Monoclinic ZrW2MoC4 from first principles

The starting structure is that of TaNbC2 (R-3m), with Ta replaced by W and Nb replaced by equal parts of Zr and Mo in one ordered arrangement.

Method
r2SCAN: meta-GGA DFT (VASP), gave the structure
PBEsol: plane-wave DFT (Quantum ESPRESSO), relaxed for itself
RPA@r2SCAN: random-phase approximation (VASP), at the r2SCAN geometry

Computing times, on virtual CPUs of a shared Intel Xeon server
Method | k-points | One run
r2SCAN (VASP) | 12×12×7 | not given
r2SCAN (GPAW) | 12×12×7 | 7.5 min on 8 CPUs
PBEsol (Quantum ESPRESSO) | 12×12×7 | not given
rMS-RPBEl (VASP) | 12×12×7 | not given
RPA@r2SCAN (VASP) | n/a | not given
PBEsol+DMFT (w2dynamics) | 12×12×6 | not given
One run is the wall time to compute the 8-atom cell from scratch, at fixed geometry with those k-points, plus any analysis of its bands, orbitals and charges, which differs between methods. The RPA's time for a cell covers about twenty starts of its program, on the primitive cell and several k-meshes, which count as one run. DMFT's k-points and times are for primitive cells, which can have fewer atoms, and one run covers its bands and all the iterations of its loop.

A machine-learned potential finds that this structure, once disturbed, distorts and gains at least 12 meV per atom. The formation energy's elemental references include diamond-cubic C. The RPA's numerical error is about 5 meV per atom in a crystal with a clear gap and 15 in one without, or at times three times that, so it doesn't resolve smaller differences. The density of states is a broadened average over interpolated bands, and can be 20% or more from the value at the Fermi level itself.

Structure
data_ZrW2MoC4
_symmetry_space_group_name_H-M 'C2/m'
_symmetry_Int_Tables_number 12
_cell_length_a 10.394
_cell_length_b 3.115
_cell_length_c 5.52
_cell_angle_alpha 90
_cell_angle_beta 99.36
_cell_angle_gamma 90
loop_
_atom_site_label
_atom_site_fract_x
_atom_site_fract_y
_atom_site_fract_z
C1 0.8643 0 0.1289
C2 0.3747 0 0.6228
Zr1 0 0.5 0
Mo1 0 0 0.5
W1 0.2558 0 0.2756

Properties
Property | r2SCAN | PBEsol | RPA@r2SCAN
Formation energy (eV/atom) | −0.184 | −0.179 | −0.176
Volume per atom (Å³) | 11.02 | 10.76 | n/a
Density of states at E_F (states/eV per atom) | 0.41 | 0.41 | n/a

It has no band gap in r2SCAN, and the states at the Fermi level are mainly Mo d and W d. Dynamical mean-field theory (PBEsol+DMFT in w2dynamics; U = 3.2 eV and J = 0.53 eV on Mo d) describes the paramagnet at 600 K. Such results depend on U and J. The paramagnet is a Fermi liquid. It has a mass enhancement of 1.1 and no large unscreened d moment.

Stability
At 0 K, the machine-learned potential MACE-MPA-0 finds it unstable, with imaginary vibration at the zone centre (down to 63i cm⁻¹).